Relaxed structures: VWMoMn

In VWMoMn, one V atom in 8 was replaced by Ti, Nb or Sb. All runs used one cell of 32 atoms, in which the atoms and the lattice relaxed.

Ti substituting for V in VWMoMn (F-43m), 1 in 8, spin-polarized, relaxed in r2SCAN (doubtful):
{"group": "F-43m", "cell": {"a": 12.257}, "sites": [["Mn", "16e", 0.1246, 0.1246, 0.3754], ["Mn", "16e", 0.1261, 0.1261, 0.8739], ["Mo", "16e", 0.1248, 0.1248, 0.6248], ["Mo", "16e", 0.1258, 0.1258, 0.1258], ["Ti", "4a", 0, 0, 0], ["V", "4b", 0, 0, 0.5], ["V", "24g", 0.0003, 0.25, 0.75], ["W", "4c", 0.25, 0.25, 0.25], ["W", "4d", 0.25, 0.25, 0.75], ["W", "24f", 0, 0, 0.2499]]}

Ti substituting for V in VWMoMn (F-43m), 1 in 8, spin-polarized, relaxed in PBEsol (doubtful):
{"group": "F-43m", "cell": {"a": 12.03}, "sites": [["Mn", "16e", 0.1244, 0.1244, 0.3756], ["Mn", "16e", 0.126, 0.126, 0.874], ["Mo", "16e", 0.125, 0.125, 0.625], ["Mo", "16e", 0.126, 0.126, 0.126], ["Ti", "4a", 0, 0, 0], ["V", "4b", 0, 0, 0.5], ["V", "24g", 0.0001, 0.25, 0.75], ["W", "4c", 0.25, 0.25, 0.25], ["W", "4d", 0.25, 0.25, 0.75], ["W", "24f", 0, 0, 0.2505]]}

Nb substituting for V in VWMoMn (F-43m), 1 in 8, relaxed in r2SCAN:
{"group": "F-43m", "cell": {"a": 12.125}, "sites": [["Mn", "16e", 0.1244, 0.1244, 0.3756], ["Mn", "16e", 0.1265, 0.1265, 0.8735], ["Mo", "16e", 0.125, 0.125, 0.625], ["Mo", "16e", 0.1266, 0.1266, 0.1266], ["Nb", "4a", 0, 0, 0], ["V", "4b", 0, 0, 0.5], ["V", "24g", 0.0005, 0.25, 0.75], ["W", "4c", 0.25, 0.25, 0.25], ["W", "4d", 0.25, 0.25, 0.75], ["W", "24f", 0, 0, 0.2519]]}

Nb substituting for V in VWMoMn (F-43m), 1 in 8, relaxed in PBEsol:
{"group": "F-43m", "cell": {"a": 12.057}, "sites": [["Mn", "16e", 0.1245, 0.1245, 0.3755], ["Mn", "16e", 0.1265, 0.1265, 0.8735], ["Mo", "16e", 0.125, 0.125, 0.625], ["Mo", "16e", 0.1265, 0.1265, 0.1265], ["Nb", "4a", 0, 0, 0], ["V", "4b", 0, 0, 0.5], ["V", "24g", 0.0004, 0.25, 0.75], ["W", "4c", 0.25, 0.25, 0.25], ["W", "4d", 0.25, 0.25, 0.75], ["W", "24f", 0, 0, 0.2519]]}

Sb substituting for V in VWMoMn (F-43m), 1 in 8, spin-polarized, relaxed in r2SCAN (doubtful):
{"group": "F-43m", "cell": {"a": 12.334}, "sites": [["Mn", "16e", 0.1243, 0.1243, 0.3757], ["Mn", "16e", 0.1284, 0.1284, 0.8716], ["Mo", "16e", 0.1244, 0.1244, 0.6244], ["Mo", "16e", 0.1279, 0.1279, 0.1279], ["Sb", "4a", 0, 0, 0], ["V", "4b", 0, 0, 0.5], ["V", "24g", 0.0002, 0.25, 0.25], ["W", "4c", 0.25, 0.25, 0.25], ["W", "4d", 0.25, 0.25, 0.75], ["W", "24f", 0, 0, 0.2498]]}

Sb substituting for V in VWMoMn (F-43m), 1 in 8, spin-polarized, relaxed in PBEsol (doubtful):
{"group": "F-43m", "cell": {"a": 12.078}, "sites": [["Mn", "16e", 0.1244, 0.1244, 0.3756], ["Mn", "16e", 0.1281, 0.1281, 0.8719], ["Mo", "16e", 0.1246, 0.1246, 0.6246], ["Mo", "16e", 0.1279, 0.1279, 0.1279], ["Sb", "4a", 0, 0, 0], ["V", "4b", 0, 0, 0.5], ["V", "24g", 0.0002, 0.25, 0.25], ["W", "4c", 0.25, 0.25, 0.25], ["W", "4d", 0.25, 0.25, 0.75], ["W", "24f", 0, 0, 0.252]]}
